Relaxed structures from a DFT study of interstitial Ru in InSb (F-43m)

They can include metastable forms and reference structures, such as a clean host or a free molecule. Learned potentials proposed many of the starting structures, and made any amorphous part.

A periodic cell (In27RuSb27, charge +2), relaxed in r2SCAN+rVV10:
55
Lattice="9.7811 0 -9.7811 0 9.7811 -9.7811 9.7811 9.7811 0" pbc="T T T"
Sb 14.668 14.632 -18.004
Sb 17.923 17.95 -17.92
Sb 11.441 11.506 -17.833
In 16.254 13.066 -16.288
In 19.524 16.281 -16.314
In 10.05 13.286 -16.023
Sb 14.668 11.305 -14.757
Sb 14.596 17.815 -14.778
Sb 11.375 8.106 -14.687
Sb 17.876 14.676 -14.651
Sb 8.238 11.51 -14.621
Sb 11.857 15.133 -14.191
In 9.719 9.699 -13.067
In 12.948 12.749 -13.121
In 13.014 6.511 -13.048
In 6.516 6.577 -12.993
In 3.284 9.781 -12.988
In 16.27 9.779 -13.012
Ru 13.402 16.725 -12.652
Sb 14.493 14.565 -11.578
Sb 11.265 17.815 -11.48
Sb 11.391 4.87 -11.435
Sb 8.121 8.143 -11.357
Sb 14.64 8.135 -11.426
Sb 11.314 11.307 -11.396
Sb 4.899 11.367 -11.383
Sb 17.9 11.436 -11.422
Sb 8.048 14.622 -11.388
In 9.738 6.448 -9.797
In 3.276 6.584 -9.77
In 16.281 6.562 -9.778
In 13.053 9.773 -9.793
In 9.777 13.063 -9.809
In 9.774 0.164 -9.672
In 6.562 3.344 -9.71
In 6.561 9.82 -9.725
Sb 4.923 8.145 -8.168
Sb 11.313 8.186 -8.239
Sb 14.637 11.433 -8.16
Sb 11.408 14.679 -8.188
Sb 8.164 11.478 -8.116
Sb 8.244 4.844 -8.035
In 12.971 6.513 -6.762
In 3.212 9.697 -6.567
In 6.614 0.17 -6.511
In 6.481 6.451 -6.548
In 9.759 9.787 -6.522
In 12.996 13.035 -6.516
Sb 8.038 8.187 -4.971
Sb 4.844 4.871 -4.895
Sb 11.409 11.355 -4.872
In 6.452 3.234 -3.273
In 9.499 6.501 -3.313
In 9.767 13.034 -3.28
In 3.237 3.237 -0.045

A periodic cell (In27RuSb27, charge +2, atomic moments summing to 1.7 μB), relaxed in r2SCAN+rVV10:
55
Lattice="9.7811 0 -9.7811 0 9.7811 -9.7811 9.7811 9.7811 0" pbc="T T T"
In 16.314 16.325 -19.537
Sb 14.701 14.628 -17.948
Sb 17.915 17.989 -17.918
Sb 11.463 11.504 -17.821
In 16.277 13.004 -16.282
In 19.517 16.308 -16.32
In 9.951 13.247 -16.117
Sb 14.695 17.96 -14.796
Sb 11.383 8.095 -14.675
Sb 14.712 11.231 -14.742
Sb 17.882 14.662 -14.682
Sb 8.241 11.507 -14.601
Sb 11.731 14.851 -14.339
In 9.708 9.672 -13.056
In 12.993 12.64 -13.074
In 16.264 16.354 -13.079
In 9.763 3.291 -13.042
In 3.266 9.814 -13.01
Ru 13.169 16.72 -12.877
Sb 14.41 14.651 -11.656
Sb 11.397 4.884 -11.404
Sb 8.095 8.093 -11.375
Sb 14.667 8.107 -11.406
Sb 11.322 11.233 -11.355
Sb 4.897 11.393 -11.391
Sb 17.841 11.496 -11.436
Sb 8.128 14.633 -11.364
Sb 11.259 17.973 -11.352
In 6.449 3.443 -9.816
In 9.755 6.482 -9.764
In 6.526 9.783 -9.757
In 9.786 13.003 -9.782
In 12.982 16.355 -9.798
In 9.692 0.284 -9.651
In 13.067 9.712 -9.744
Sb 4.905 8.097 -8.188
Sb 14.616 11.492 -8.213
Sb 11.38 14.666 -8.175
Sb 8.185 4.85 -8.096
Sb 11.364 8.136 -8.143
Sb 8.151 11.408 -8.132
In 6.615 0.28 -6.577
In 13.07 6.529 -6.625
In 3.224 9.67 -6.568
In 3.226 3.286 -6.509
In 6.516 6.483 -6.528
In 9.783 9.793 -6.499
Sb 4.875 4.884 -4.887
Sb 8.148 8.129 -4.92
Sb 11.402 11.404 -4.867
In 3.246 6.501 -3.254
In 6.49 3.276 -3.247
In 9.678 6.533 -3.212
In 6.552 9.712 -3.221
In 3.256 3.266 -0.016

A periodic cell (In27RuSb27, charge +4), relaxed in r2SCAN+rVV10:
55
Lattice="9.7811 0 -9.7811 0 9.7811 -9.7811 9.7811 9.7811 0" pbc="T T T"
In 16.336 16.328 -19.538
Sb 11.502 11.487 -17.859
Sb 14.717 14.632 -17.921
Sb 17.932 17.982 -17.923
In 19.534 16.318 -16.323
In 9.909 13.175 -16.195
Sb 14.751 11.169 -14.758
Sb 11.394 8.081 -14.679
Sb 17.879 14.663 -14.701
Sb 14.658 17.917 -14.734
Sb 8.236 11.498 -14.592
Sb 11.778 14.744 -14.325
In 9.775 3.31 -13.058
In 9.722 9.667 -13.078
In 13.023 12.512 -13.069
In 6.534 6.577 -13.047
Ru 13.086 16.608 -12.978
Sb 14.341 14.653 -11.74
Sb 17.863 11.479 -11.486
Sb 11.409 4.887 -11.423
Sb 8.11 8.116 -11.367
Sb 14.684 8.077 -11.404
Sb 4.927 11.434 -11.393
Sb 8.19 14.648 -11.372
Sb 11.376 17.938 -11.37
Sb 11.328 11.181 -11.34
In 13.054 3.301 -9.805
In 9.747 6.452 -9.789
In 6.53 9.811 -9.766
In 9.809 12.983 -9.799
In 16.242 13.137 -9.82
In 9.68 0.289 -9.653
In 3.276 6.555 -9.735
In 13.086 9.678 -9.744
Sb 4.95 8.114 -8.17
Sb 11.334 8.123 -8.169
Sb 14.59 11.471 -8.202
Sb 11.379 14.658 -8.186
Sb 8.17 4.824 -8.133
Sb 8.15 11.426 -8.149
In 6.638 0.281 -6.605
In 13.033 6.557 -6.643
In 3.22 9.659 -6.571
In 3.24 3.308 -6.508
In 6.54 6.459 -6.534
In 9.772 9.808 -6.535
In 6.498 12.982 -6.493
Sb 4.888 4.892 -4.89
Sb 8.176 8.114 -4.946
Sb 11.379 11.432 -4.912
In 3.263 0.104 -3.255
In 6.52 3.315 -3.251
In 3.259 6.503 -3.263
In 9.732 6.576 -3.242
In 6.571 9.668 -3.22

A periodic cell (In27RuSb27, atomic moments summing to 1.6 μB), relaxed in r2SCAN+rVV10:
55
Lattice="9.7811 0 -9.7811 0 9.7811 -9.7811 9.7811 9.7811 0" pbc="T T T"
Sb 14.826 14.545 -18.113
Sb 11.416 11.576 -17.757
Sb 17.767 17.972 -17.768
In 13.184 16.163 -16.549
In 9.845 13.29 -16.064
In 16.07 19.548 -16.071
Sb 14.824 11.207 -14.807
Sb 18.111 14.546 -14.81
Sb 11.416 8.128 -14.685
Sb 8.15 11.424 -14.68
Sb 11.799 14.812 -14.507
Sb 14.523 17.602 -14.523
In 13.18 12.744 -13.176
In 16.539 16.162 -13.171
In 9.763 9.761 -13.065
In 6.525 13.026 -13.034
In 9.866 16.409 -12.928
In 12.924 19.509 -12.925
Ru 12.608 16.745 -12.622
Sb 14.489 14.819 -11.783
Sb 11.459 11.339 -11.46
Sb 8.223 14.653 -11.469
Sb 11.432 4.877 -11.427
Sb 8.166 8.095 -11.448
Sb 14.697 8.126 -11.412
Sb 4.891 11.345 -11.448
Sb 17.758 11.583 -11.406
Sb 11.05 18.284 -11.087
In 12.902 16.438 -9.868
In 9.789 6.497 -9.787
In 6.527 9.727 -9.816
In 13.075 9.764 -9.766
In 3.253 12.976 -9.832
In 9.846 13.013 -9.846
In 16.063 13.296 -9.836
In 6.636 16.312 -9.846
In 9.414 0.411 -9.404
Sb 8.156 4.864 -8.156
Sb 4.886 8.084 -8.215
Sb 11.455 8.096 -8.171
Sb 8.243 11.323 -8.235
Sb 11.45 14.672 -8.229
Sb 14.673 11.433 -8.145
In 3.245 9.703 -6.594
In 6.611 12.954 -6.601
In 9.838 16.32 -6.616
In 6.538 6.512 -6.545
In 9.829 9.723 -6.523
In 13.024 13.045 -6.534
Sb 4.91 4.871 -4.912
Sb 8.214 8.08 -4.897
Sb 11.452 11.352 -4.894
In 3.293 6.506 -3.283
In 0.059 3.192 -3.244
In 6.618 9.697 -3.236

A periodic cell (In27RuSb27, charge -2), relaxed in r2SCAN+rVV10:
55
Lattice="9.7811 0 -9.7811 0 9.7811 -9.7811 9.7811 9.7811 0" pbc="T T T"
Sb 14.738 14.453 -18.157
Sb 11.346 11.503 -17.826
Sb 17.633 17.926 -17.686
In 13.18 16.103 -16.537
In 9.981 13.332 -16.026
In 6.173 9.774 -15.926
Sb 14.752 11.196 -14.862
Sb 18.119 14.467 -14.855
Sb 11.397 8.128 -14.704
Sb 8.178 11.462 -14.741
Sb 14.506 17.525 -14.467
Sb 11.755 14.998 -14.388
In 13.149 12.826 -13.256
In 16.62 16.13 -13.211
In 9.76 9.809 -13.081
In 6.635 13.083 -13.035
In 12.897 19.466 -12.988
In 10.022 16.629 -12.662
Ru 12.691 16.788 -12.578
Sb 14.491 14.893 -11.852
Sb 4.945 11.329 -11.573
Sb 8.208 8.08 -11.471
Sb 11.468 11.396 -11.482
Sb 11.427 4.856 -11.434
Sb 14.668 8.155 -11.412
Sb 17.716 11.595 -11.419
Sb 8.26 14.766 -11.425
Sb 11.324 18.522 -10.842
In 6.466 9.655 -9.878
In 3.224 12.828 -9.925
In 16.031 13.394 -9.877
In 12.861 16.327 -9.916
In 9.794 6.484 -9.753
In 13.065 9.826 -9.752
In 9.805 13.004 -9.845
In 6.544 16.282 -9.81
In 9.252 0.307 -9.418
Sb 8.203 11.25 -8.282
Sb 4.899 7.979 -8.229
Sb 11.488 8.1 -8.163
Sb 14.733 11.456 -8.151
Sb 11.422 14.649 -8.208
Sb 8.192 4.825 -8.127
In 3.228 9.648 -6.691
In 6.581 12.905 -6.653
In 9.801 16.311 -6.625
In 3.283 3.265 -6.549
In 6.617 6.521 -6.503
In 9.811 9.698 -6.522
Sb 4.933 4.885 -4.897
Sb 11.466 11.349 -4.936
Sb 8.272 8.072 -4.798
In 3.279 6.507 -3.288
In 6.578 9.727 -3.281
In 9.849 12.927 -3.254

A periodic cell (In27RuSb27, charge -1, atomic moments summing to 0.8 μB), relaxed in r2SCAN+rVV10:
55
Lattice="9.7811 0 -9.7811 0 9.7811 -9.7811 9.7811 9.7811 0" pbc="T T T"
Sb 14.842 14.528 -18.138
Sb 11.417 11.577 -17.76
Sb 17.745 17.976 -17.742
In 13.22 16.151 -16.567
In 9.894 13.342 -16.033
In 16.019 19.531 -16.011
Sb 14.821 11.214 -14.809
Sb 18.142 14.522 -14.834
Sb 11.411 8.138 -14.68
Sb 8.155 11.437 -14.708
Sb 11.838 14.893 -14.452
Sb 14.472 17.565 -14.461
In 13.186 12.761 -13.175
In 16.572 16.143 -13.207
In 9.747 9.782 -13.065
In 6.533 13.012 -13.039
In 9.881 16.406 -12.948
In 12.877 19.442 -12.879
Ru 12.602 16.739 -12.611
Sb 14.447 14.9 -11.822
Sb 8.162 8.088 -11.458
Sb 4.877 11.324 -11.477
Sb 11.464 11.349 -11.462
Sb 8.223 14.658 -11.483
Sb 11.428 4.879 -11.42
Sb 14.696 8.14 -11.408
Sb 17.755 11.591 -11.406
Sb 10.98 18.239 -11.063
In 16.033 13.355 -9.873
In 6.649 16.319 -9.852
In 12.904 16.457 -9.9
In 9.773 6.496 -9.77
In 6.511 9.718 -9.827
In 3.257 12.951 -9.849
In 9.851 13.028 -9.846
In 13.081 9.787 -9.749
In 9.396 0.418 -9.388
Sb 8.254 11.303 -8.251
Sb 4.885 8.076 -8.21
Sb 11.471 8.086 -8.169
Sb 11.476 14.682 -8.233
Sb 8.156 4.841 -8.149
Sb 14.705 11.446 -8.143
In 3.247 9.703 -6.603
In 6.622 12.939 -6.617
In 9.851 16.323 -6.631
In 6.538 6.496 -6.547
In 9.841 9.714 -6.514
In 13.027 13.028 -6.539
Sb 4.9 4.868 -4.903
Sb 8.203 8.076 -4.902
Sb 11.478 11.329 -4.879
In 3.289 6.51 -3.276
In 0.077 3.171 -3.246
In 6.624 9.704 -3.242

A periodic cell (In27RuSb27, charge +1, atomic moments summing to 0.8 μB), relaxed in r2SCAN+rVV10:
55
Lattice="9.7811 0 -9.7811 0 9.7811 -9.7811 9.7811 9.7811 0" pbc="T T T"
Sb 14.662 14.612 -18.011
Sb 17.916 17.96 -17.922
Sb 11.409 11.511 -17.825
In 16.255 13.054 -16.287
In 19.517 16.28 -16.322
In 10.107 13.346 -15.967
Sb 14.636 17.841 -14.814
Sb 11.37 8.111 -14.692
Sb 14.658 11.308 -14.748
Sb 8.247 11.518 -14.65
Sb 17.89 14.656 -14.65
Sb 11.881 15.174 -14.173
In 13.01 6.51 -13.052
In 9.705 9.709 -13.071
In 12.948 12.78 -13.115
In 6.502 6.577 -13.04
In 3.291 9.744 -12.984
In 16.276 9.78 -13.012
Ru 13.438 16.757 -12.624
Sb 14.518 14.573 -11.552
Sb 11.385 4.868 -11.434
Sb 8.115 8.128 -11.375
Sb 14.638 8.134 -11.424
Sb 11.315 11.31 -11.401
Sb 4.889 11.363 -11.393
Sb 17.88 11.444 -11.405
Sb 8.037 14.611 -11.394
Sb 11.235 17.839 -11.446
In 9.722 6.445 -9.789
In 3.236 6.593 -9.788
In 16.281 6.554 -9.773
In 13.049 9.778 -9.784
In 9.772 13.058 -9.808
In 9.782 0.159 -9.695
In 6.535 3.39 -9.734
In 6.55 9.804 -9.738
Sb 4.907 8.133 -8.172
Sb 11.321 8.17 -8.235
Sb 14.653 11.443 -8.176
Sb 11.41 14.668 -8.181
Sb 8.16 11.458 -8.121
Sb 8.25 4.817 -8.028
In 13.002 6.516 -6.749
In 6.49 6.45 -6.563
In 3.208 9.708 -6.581
In 6.587 0.17 -6.496
In 9.769 9.78 -6.516
In 13.001 13.019 -6.52
Sb 8.043 8.177 -4.965
Sb 4.846 4.871 -4.901
Sb 11.426 11.339 -4.861
In 6.455 3.216 -3.287
In 9.514 6.504 -3.288
In 9.766 13.008 -3.272
In 3.219 3.216 -0.042

A periodic cell (In27RuSb27, charge +1, atomic moments summing to 2.4 μB), relaxed in r2SCAN+rVV10:
55
Lattice="9.7811 0 -9.7811 0 9.7811 -9.7811 9.7811 9.7811 0" pbc="T T T"
Sb 14.79 14.567 -18.1
Sb 11.43 11.532 -17.807
Sb 17.832 17.938 -17.837
In 9.8 13.196 -16.161
Sb 18.027 14.603 -14.763
Sb 11.422 8.132 -14.685
Sb 14.75 11.341 -14.743
Sb 14.57 17.72 -14.676
Sb 8.159 11.428 -14.646
Sb 11.65 14.802 -14.611
In 6.686 6.481 -13.126
In 9.798 9.768 -13.062
In 13.111 12.906 -13.105
In 6.494 13.023 -13.031
In 9.84 16.356 -12.972
In 12.974 19.449 -12.958
Ru 12.845 16.56 -12.717
Sb 14.643 14.733 -11.568
Sb 8.207 14.632 -11.46
Sb 11.422 4.878 -11.439
Sb 8.173 8.143 -11.43
Sb 14.693 8.134 -11.434
Sb 4.869 11.33 -11.441
Sb 11.442 11.386 -11.442
Sb 17.809 11.524 -11.41
Sb 11.118 18.109 -11.185
In 9.788 6.497 -9.809
In 6.525 9.752 -9.8
In 13.069 9.766 -9.807
In 9.811 13.011 -9.808
In 12.952 16.392 -9.804
In 6.416 3.375 -9.716
In 9.523 0.312 -9.499
Sb 4.884 8.136 -8.182
Sb 11.416 8.139 -8.206
Sb 8.203 11.347 -8.193
Sb 11.444 14.645 -8.197
Sb 8.159 4.917 -8.129
Sb 14.63 11.406 -8.127
In 13.128 6.425 -6.799
In 6.575 12.996 -6.581
In 9.834 16.311 -6.586
In 6.511 6.533 -6.517
In 3.255 9.749 -6.543
In 9.807 9.736 -6.52
In 13.01 13.022 -6.485
In 6.423 0.03 -6.402
Sb 4.895 4.871 -4.904
Sb 8.189 8.112 -4.887
Sb 11.425 11.332 -4.857
In 3.282 6.507 -3.28
In 6.566 9.745 -3.26
In 9.807 13.001 -3.251
In 3.245 3.208 -0.062
In 6.611 6.527 -0.082

A periodic cell (In27RuSb27, charge +3, atomic moments summing to 1 μB), relaxed in r2SCAN+rVV10:
55
Lattice="9.7811 0 -9.7811 0 9.7811 -9.7811 9.7811 9.7811 0" pbc="T T T"
Sb 14.693 14.64 -17.962
Sb 17.925 17.963 -17.913
Sb 11.474 11.495 -17.834
In 16.268 13.031 -16.28
In 19.535 16.302 -16.304
In 9.936 13.203 -16.138
Sb 14.656 17.901 -14.763
Sb 11.384 8.106 -14.673
Sb 14.697 11.265 -14.749
Sb 17.883 14.669 -14.668
Sb 8.232 11.503 -14.59
Sb 11.73 14.883 -14.333
In 9.722 9.681 -13.055
In 12.974 12.666 -13.087
In 9.771 3.286 -13.037
In 13.022 6.511 -13.039
In 6.512 6.557 -13.022
Ru 13.198 16.667 -12.848
Sb 14.43 14.609 -11.639
Sb 11.397 4.888 -11.413
Sb 8.108 8.121 -11.361
Sb 14.654 8.122 -11.413
Sb 11.314 11.265 -11.363
Sb 4.896 11.392 -11.389
Sb 17.87 11.462 -11.439
Sb 8.111 14.644 -11.37
Sb 11.291 17.913 -11.396
In 9.761 6.478 -9.779
In 3.259 6.559 -9.771
In 16.299 6.56 -9.769
In 13.06 9.736 -9.77
In 9.785 13.03 -9.79
In 6.521 3.362 -9.746
In 6.535 9.804 -9.748
In 9.709 0.245 -9.635
Sb 4.918 8.123 -8.176
Sb 11.346 8.168 -8.172
Sb 14.614 11.462 -8.181
Sb 11.394 14.674 -8.178
Sb 8.205 4.867 -8.078
Sb 8.147 11.442 -8.133
In 13.025 6.527 -6.678
In 6.639 0.245 -6.567
In 3.226 9.677 -6.556
In 3.233 3.289 -6.501
In 6.502 6.477 -6.526
In 9.766 9.805 -6.519
Sb 4.868 4.89 -4.885
Sb 8.111 8.165 -4.94
Sb 11.393 11.402 -4.882
In 6.475 3.278 -3.25
In 9.614 6.533 -3.261
In 3.263 0.048 -3.236
In 6.516 9.737 -3.228
In 3.251 3.272 -0.031

A periodic cell (In27RuSb27, charge +3, atomic moments summing to 0.9 μB), relaxed in r2SCAN+rVV10:
55
Lattice="9.7811 0 -9.7811 0 9.7811 -9.7811 9.7811 9.7811 0" pbc="T T T"
Sb 11.33 11.407 -17.968
Sb 17.984 17.741 -18.032
Sb 14.639 14.612 -17.936
In 16.256 19.129 -16.368
In 12.994 9.823 -16.319
In 12.976 16.191 -16.32
Sb 7.898 11.338 -14.922
Sb 11.325 8.221 -14.703
Sb 14.652 11.399 -14.698
Sb 17.923 14.633 -14.676
Sb 11.35 14.633 -14.638
Sb 14.588 17.762 -14.631
In 13.003 12.98 -13.069
In 13.067 19.537 -13.053
In 9.81 3.3 -13.049
In 9.741 9.88 -12.994
In 6.537 13.055 -13.024
In 16.333 16.245 -13.023
In 9.784 16.316 -13.016
In 12.927 6.81 -12.865
Sb 17.974 11.362 -11.486
Sb 14.582 14.678 -11.465
Sb 11.379 4.936 -11.375
Sb 8.071 8.192 -11.413
Sb 4.873 11.407 -11.43
Sb 8.192 14.628 -11.431
Sb 11.416 17.949 -11.415
Sb 14.748 8.245 -11.309
Sb 11.458 11.38 -11.348
In 16.27 13.018 -10.014
In 13.001 3.261 -9.797
In 9.859 6.75 -9.786
In 9.786 13.001 -9.771
In 6.476 16.175 -9.828
In 13.025 16.319 -9.787
In 6.478 9.811 -9.737
In 13.192 9.945 -9.611
Sb 8.039 4.812 -8.223
Sb 11.418 14.663 -8.183
Sb 4.843 8.145 -8.139
Sb 11.485 8.237 -8.062
Sb 8.139 11.411 -8.141
Sb 15.054 11.619 -7.805
In 9.756 3.3 -6.522
In 6.493 6.578 -6.486
In 9.757 9.818 -6.497
In 6.508 13.028 -6.522
In 12.964 13.066 -6.505
In 9.803 16.231 -6.488
Ru 6.618 3.618 -6.265
Sb 8.165 8.131 -4.884
Sb 11.424 11.392 -4.855
Sb 4.769 4.907 -4.802
In 6.51 9.784 -3.316
In 9.742 9.744 -0.013

A periodic cell (In27RuSb27, charge +3, atomic moments summing to 0.9 μB), relaxed in r2SCAN+rVV10:
55
Lattice="9.7811 0 -9.7811 0 9.7811 -9.7811 9.7811 9.7811 0" pbc="T T T"
Sb 11.491 11.487 -17.858
Sb 14.708 14.638 -17.934
Sb 17.929 17.971 -17.929
In 19.534 16.301 -16.326
In 9.909 13.187 -16.191
Sb 14.738 11.2 -14.753
Sb 14.678 17.914 -14.75
Sb 11.392 8.085 -14.683
Sb 17.888 14.66 -14.701
Sb 8.233 11.493 -14.604
Sb 11.751 14.778 -14.34
In 9.779 3.298 -13.061
In 9.725 9.668 -13.076
In 13.018 12.571 -13.07
In 6.539 6.547 -13.039
Ru 13.109 16.662 -12.955
Sb 14.374 14.662 -11.71
Sb 17.861 11.477 -11.478
Sb 11.41 4.882 -11.424
Sb 8.111 8.12 -11.371
Sb 14.684 8.084 -11.405
Sb 11.332 11.206 -11.351
Sb 4.915 11.409 -11.4
Sb 8.174 14.646 -11.379
Sb 11.344 17.934 -11.367
In 6.469 3.369 -9.809
In 9.765 6.469 -9.793
In 13.077 9.68 -9.752
In 6.534 9.804 -9.761
In 9.807 12.998 -9.798
In 6.552 16.305 -9.764
In 9.686 0.273 -9.658
In 3.274 6.543 -9.745
Sb 4.94 8.118 -8.174
Sb 11.353 8.128 -8.157
Sb 14.597 11.466 -8.205
Sb 11.388 14.661 -8.184
Sb 8.176 4.853 -8.129
Sb 8.157 11.427 -8.144
In 6.632 0.26 -6.601
In 13.036 6.523 -6.633
In 3.223 9.662 -6.568
In 3.238 3.298 -6.506
In 6.53 6.472 -6.526
In 9.777 9.795 -6.53
In 6.496 12.997 -6.502
Sb 4.888 4.886 -4.89
Sb 8.172 8.123 -4.937
Sb 11.392 11.412 -4.903
In 3.265 0.08 -3.254
In 3.26 6.503 -3.264
In 9.719 6.537 -3.252
In 6.513 3.296 -3.248
In 6.561 9.675 -3.229
In 3.276 3.286 -0.03

A periodic cell (In27RuSb27, atomic moments summing to 1.7 μB), relaxed in r2SCAN+rVV10:
55
Lattice="9.7811 0 -9.7811 0 9.7811 -9.7811 9.7811 9.7811 0" pbc="T T T"
Sb 14.705 14.755 -17.981
Sb 11.439 11.44 -17.925
Sb 17.976 17.974 -17.935
In 9.811 6.554 -16.298
In 13.077 16.131 -16.141
Sb 14.789 11.442 -14.79
Sb 11.436 8.195 -14.675
Sb 8.111 11.412 -14.661
Sb 17.99 14.661 -14.693
Sb 14.685 17.911 -14.671
Sb 11.45 14.471 -14.533
In 9.77 9.786 -13.06
In 16.349 16.287 -13.078
In 3.299 9.774 -13.032
In 9.826 16.243 -13.027
In 13.139 6.762 -12.927
In 13.211 12.866 -12.943
Sb 18.118 11.436 -11.499
Sb 11.496 4.984 -11.411
Sb 8.145 8.145 -11.418
Sb 4.896 11.432 -11.403
Sb 14.693 14.703 -11.413
Sb 8.071 14.771 -11.388
Sb 11.441 17.918 -11.426
Sb 14.65 8.596 -11.346
Sb 11.353 11.335 -11.306
Ru 13.985 11.201 -10.733
In 16.2 12.806 -9.97
In 13.06 3.296 -9.767
In 9.599 6.336 -9.825
In 3.276 6.537 -9.765
In 16.221 6.754 -9.832
In 0.072 9.79 -9.783
In 6.526 9.789 -9.789
In 9.765 13.151 -9.815
In 12.539 9.509 -9.357
Sb 7.982 4.67 -8.211
Sb 4.917 8.156 -8.15
Sb 8.217 11.409 -8.208
Sb 14.523 11.296 -8.114
Sb 11.429 14.693 -8.146
Sb 11.118 7.756 -7.877
In 6.523 6.459 -6.558
In 6.603 13.104 -6.64
In 9.756 3.257 -6.513
In 3.329 3.361 -6.492
In 3.291 9.803 -6.532
In 16.303 9.772 -6.532
In 9.729 9.792 -6.445
Sb 8.163 8.059 -4.891
Sb 11.501 11.4 -4.941
Sb 4.882 4.993 -4.799
In 6.66 9.867 -3.35
In 0.178 3.327 -3.317
In 6.521 3.295 -3.249

A periodic cell (In27RuSb27, atomic moments summing to 1.6 μB), relaxed in r2SCAN+rVV10:
55
Lattice="9.7811 0 -9.7811 0 9.7811 -9.7811 9.7811 9.7811 0" pbc="T T T"
Sb 11.357 11.378 -17.989
Sb 14.629 14.644 -17.97
Sb 17.872 17.909 -17.988
In 13.043 16.276 -16.295
In 9.903 12.985 -16.185
Sb 14.622 11.349 -14.757
Sb 11.354 8.107 -14.725
Sb 8.102 11.383 -14.725
Sb 17.873 14.647 -14.729
Sb 14.664 17.939 -14.688
Sb 11.521 14.631 -14.569
In 9.709 9.729 -13.104
In 19.48 13.035 -13.069
In 16.263 16.258 -13.069
In 16.234 9.819 -13.02
In 9.795 16.273 -13.049
In 13.141 12.918 -12.944
Sb 14.628 8.085 -11.478
Sb 11.333 11.352 -11.459
Sb 8.123 14.644 -11.457
Sb 11.357 4.868 -11.445
Sb 8.114 8.111 -11.435
Sb 4.862 11.4 -11.443
Sb 17.81 11.501 -11.378
Sb 11.389 17.94 -11.419
Sb 14.732 14.624 -11.343
Ru 15.149 11.901 -10.908
In 13.105 9.833 -9.871
In 9.894 6.646 -9.81
In 6.487 9.758 -9.817
In 19.459 9.782 -9.847
In 9.733 13.003 -9.822
In 13.002 16.255 -9.816
In 6.849 3.67 -9.454
Sb 4.864 8.108 -8.195
Sb 8.119 11.373 -8.182
Sb 14.707 11.51 -8.245
Sb 11.347 14.647 -8.199
Sb 11.513 8.225 -8.148
Sb 8.45 5.158 -7.862
In 3.194 9.723 -6.597
In 16.24 9.782 -6.61
In 6.478 13.006 -6.571
In 13.004 13.039 -6.586
In 9.716 16.277 -6.577
In 9.787 9.789 -6.543
In 6.495 6.638 -6.423
Sb 4.862 4.871 -4.944
Sb 11.39 11.426 -4.901
Sb 8.179 8.215 -4.824
In 6.489 3.243 -3.304
In 3.2 6.466 -3.32
In 13.011 9.773 -3.288
In 3.217 3.241 -0.036
In 6.481 6.481 -0.046

A periodic cell (In27RuSb27, charge -1, atomic moments summing to 0.7 μB), relaxed in r2SCAN+rVV10:
55
Lattice="9.7811 0 -9.7811 0 9.7811 -9.7811 9.7811 9.7811 0" pbc="T T T"
Sb 14.675 14.784 -18.199
Sb 17.76 17.959 -18.134
Sb 11.347 11.423 -17.939
In 9.811 6.965 -16.269
In 13.002 9.829 -16.308
In 15.937 13.012 -16.294
Sb 17.829 14.777 -14.806
Sb 14.596 18.002 -14.828
Sb 8.159 11.432 -14.731
Sb 11.383 14.729 -14.708
Sb 11.567 8.192 -14.516
Sb 14.62 11.314 -14.539
In 19.501 13.145 -13.164
In 9.791 9.84 -13.075
In 13.008 13.1 -13.084
In 16.203 16.425 -13.125
In 13.213 6.553 -12.886
In 16.275 9.659 -12.925
Sb 11.379 4.915 -11.465
Sb 8.111 8.215 -11.469
Sb 11.572 11.312 -11.461
Sb 4.778 11.438 -11.526
Sb 17.898 11.495 -11.497
Sb 14.628 14.755 -11.453
Sb 11.299 17.988 -11.507
Sb 7.903 14.772 -11.426
Sb 14.98 7.882 -11.133
In 9.814 13.023 -10.129
In 6.44 9.867 -9.865
In 12.961 16.406 -9.86
In 12.97 3.244 -9.805
In 9.751 6.564 -9.847
In 13.19 9.655 -9.796
In 19.499 9.853 -9.828
In 16.266 13.098 -9.837
Ru 6.672 16.155 -9.669
Sb 8.12 4.938 -8.2
Sb 4.843 8.211 -8.194
Sb 11.36 8.199 -8.2
Sb 8.085 11.549 -8.241
Sb 14.614 11.501 -8.192
Sb 11.27 14.771 -8.241
In 8.154 14.732 -8.097
In 13.024 6.498 -6.655
In 6.478 6.564 -6.561
In 9.698 9.865 -6.61
In 16.305 9.862 -6.613
In 12.939 13.151 -6.598
In 9.761 3.32 -6.549
Sb 11.34 11.476 -4.982
Sb 4.855 4.916 -4.934
Sb 8.117 8.2 -4.946
In 12.954 9.791 -3.375
In 6.495 3.241 -3.338
In 9.664 6.502 -3.285

A periodic cell (In27RuSb27, charge -1, atomic moments summing to 2.1 μB), relaxed in r2SCAN+rVV10:
55
Lattice="9.7811 0 -9.7811 0 9.7811 -9.7811 9.7811 9.7811 0" pbc="T T T"
Sb 17.72 17.922 -18.158
Sb 14.66 14.798 -18.053
Sb 11.359 11.42 -17.979
In 9.776 6.894 -16.31
In 13.005 9.835 -16.327
In 15.986 12.999 -16.238
Sb 17.83 14.784 -14.796
Sb 8.123 11.415 -14.733
Sb 11.386 14.661 -14.715
Sb 14.595 18.003 -14.736
Sb 11.514 8.197 -14.584
Sb 14.615 11.297 -14.535
In 19.48 13.159 -13.155
In 9.778 9.835 -13.085
In 13.039 13.085 -13.051
In 16.233 16.385 -13.096
In 13.144 6.551 -12.949
Sb 11.36 4.929 -11.463
Sb 8.113 8.218 -11.467
Sb 11.562 11.296 -11.468
Sb 4.826 11.498 -11.489
Sb 17.901 11.485 -11.49
Sb 11.356 18.002 -11.496
Sb 14.651 14.746 -11.439
Sb 8.055 14.794 -11.434
Sb 14.895 7.92 -11.209
In 9.856 12.991 -10.093
In 6.448 9.851 -9.864
In 12.991 16.381 -9.854
In 12.996 3.317 -9.796
In 9.742 6.574 -9.833
In 13.164 9.655 -9.8
In 19.484 9.818 -9.838
In 16.265 13.076 -9.829
Ru 6.585 16.143 -9.734
Sb 11.296 14.78 -8.253
Sb 8.111 4.936 -8.199
Sb 4.846 8.213 -8.201
Sb 11.352 8.208 -8.182
Sb 8.056 11.538 -8.249
Sb 14.612 11.478 -8.191
In 8.129 14.691 -8.184
In 9.737 3.277 -6.577
In 12.982 6.548 -6.568
In 6.475 6.571 -6.565
In 16.262 9.813 -6.605
In 9.698 9.896 -6.614
In 12.947 13.151 -6.615
Sb 8.132 8.204 -4.96
Sb 11.34 11.505 -4.974
Sb 4.85 4.922 -4.946
In 6.529 3.314 -3.315
In 9.751 6.544 -3.335
In 12.973 9.876 -3.337
In 6.513 9.664 -3.158
